Relaxed structures: SbVP2Cl2

In SbVP2Cl2, every V atom was replaced by As or Nb. Each began in the structure of SbVP2Cl2, and the atoms and the lattice relaxed within its symmetry.

SbNbP2Cl2 (P-6m2), held on the lattice of SbVP2Cl2, relaxed in PBE+D3(BJ) (VASP):
{"group": "P-6m2", "cell": {"a": 3.532, "c": 12.074}, "sites": [["Cl", "2g", 0, 0, 0.3305], ["Nb", "1a", 0, 0, 0], ["P", "2h", "1/3", "2/3", 0.1055], ["Sb", "1d", "1/3", "2/3", 0.5]]}
